Relaxed structures: Ge2SbGaTe5

The amount of As in Ge2SbGaTe5 was varied, by putting it in place of one Te atom (next to 3 Ga) in cells of 36 and 9 atoms. In each cell the atoms and the lattice relaxed.

Ge2SbGaTe5 (P3m1), relaxed in LDA (SIESTA):
{"group": "P3m1", "cell": {"a": 4.162, "c": 16.368}, "sites": [["Ga", "1a", 0, 0, 0.6754], ["Ge", "1b", "1/3", "2/3", 0.0993], ["Ge", "1c", "2/3", "1/3", 0.8885], ["Sb", "1a", 0, 0, 0.327], ["Te", "1a", 0, 0, 0.9941], ["Te", "1b", "1/3", "2/3", 0.4348], ["Te", "1b", "1/3", "2/3", 0.7876], ["Te", "1c", "2/3", "1/3", 0.2017], ["Te", "1c", "2/3", "1/3", 0.5916]]}

As substituting for Te (next to 3 Ga) in Ge2SbGaTe5 (P3m1), 5% As, relaxed in rev-vdW-DF2 (VASP):
{"group": "P3m1", "cell": {"a": 8.36, "c": 16.753}, "sites": [["As", "1a", 0, 0, 0.5854], ["Ga", "1c", "2/3", "1/3", 0.6828], ["Ga", "3d", 0.1504, 0.3009, 0.661], ["Ge", "1a", 0, 0, 0.895], ["Ge", "1b", "1/3", "2/3", 0.1051], ["Ge", "3d", 0.0082, 0.5041, 0.8856], ["Ge", "3d", 0.3381, 0.169, 0.0978], ["Sb", "1c", "2/3", "1/3", 0.332], ["Sb", "3d", 0.1656, 0.3311, 0.3255], ["Te", "1a", 0, 0, 0.2028], ["Te", "1b", "1/3", "2/3", 0.4312], ["Te", "1b", "1/3", "2/3", 0.7923], ["Te", "1c", "2/3", "1/3", 0.9981], ["Te", "3d", 0.1678, 0.3357, 0.9967], ["Te", "3d", 0.328, 0.164, 0.7897], ["Te", "3d", 0.3288, 0.1644, 0.4346], ["Te", "3d", 0.5008, 0.0017, 0.5962], ["Te", "3d", 0.501, 0.0021, 0.2047]]}

As substituting for Te (next to 3 Ga) in Ge2SbGaTe5 (P3m1), 5% As, relaxed in LDA (SIESTA):
{"group": "P3m1", "cell": {"a": 8.289, "c": 16.352}, "sites": [["As", "1a", 0, 0, 0.5851], ["Ga", "1c", "2/3", "1/3", 0.6789], ["Ga", "3d", 0.1509, 0.3017, 0.6629], ["Ge", "1a", 0, 0, 0.8921], ["Ge", "1b", "1/3", "2/3", 0.1044], ["Ge", "3d", 0.008, 0.504, 0.8851], ["Ge", "3d", 0.3377, 0.1688, 0.0988], ["Sb", "1c", "2/3", "1/3", 0.3341], ["Sb", "3d", 0.1656, 0.3311, 0.3283], ["Te", "1a", 0, 0, 0.2029], ["Te", "1b", "1/3", "2/3", 0.4358], ["Te", "1b", "1/3", "2/3", 0.7877], ["Te", "1c", "2/3", "1/3", 0.9953], ["Te", "3d", 0.0003, 0.5002, 0.5933], ["Te", "3d", 0.1676, 0.3351, 0.9952], ["Te", "3d", 0.3283, 0.1641, 0.4393], ["Te", "3d", 0.3295, 0.1648, 0.7868], ["Te", "3d", 0.501, 0.002, 0.2049]]}

As substituting for Te (next to 3 Ga) in Ge2SbGaTe5 (P3m1), 20% As, relaxed in rev-vdW-DF2 (VASP):
9
Lattice="2.0735 -3.5915 0 -4.1471 0 0 0 0 -16.3184" pbc="T T T"
Te 0 0 -16.287
Ge 0 -2.394 -14.398
Te -2.074 -1.197 -12.815
Ga 0 0 -10.505
As 0 -2.394 -9.668
Te -2.074 -1.197 -7.329
Sb 0 0 -5.502
Te 0 -2.394 -3.431
Ge -2.074 -1.197 -1.656

As substituting for Te (next to 3 Ga) in Ge2SbGaTe5 (P3m1), 20% As, relaxed in r2SCAN+rVV10 (VASP) (doubtful: it relaxed to a cell whose proportions differ from the given one's by over 8%):
9
Lattice="2.0362 -3.5267 0 -4.0723 0 0 0 0 -17.4465" pbc="T T T"
Ge 0 -2.351 -15.52
Te -2.036 -1.176 -14.016
Ga 0 0 -11.072
As 0 -2.351 -10.457
Te -2.036 -1.176 -7.492
Sb 0 0 -5.683
Te 0 -2.351 -3.614
Ge -2.036 -1.176 -1.772
Te 0 0 -0.16

As substituting for Te (next to 3 Ga) in Ge2SbGaTe5 (P3m1), 20% As, relaxed in LDA (SIESTA):
9
Lattice="2.0556 -3.5605 0 -4.1113 0 0 0 0 -15.9145" pbc="T T T"
Te 0 0 -15.828
Ge 0 -2.374 -14.023
Te -2.056 -1.187 -12.414
Ga 0 0 -10.307
As 0 -2.374 -9.415
Te -2.056 -1.187 -7.223
Sb 0 0 -5.403
Te 0 -2.374 -3.34
Ge -2.056 -1.187 -1.62
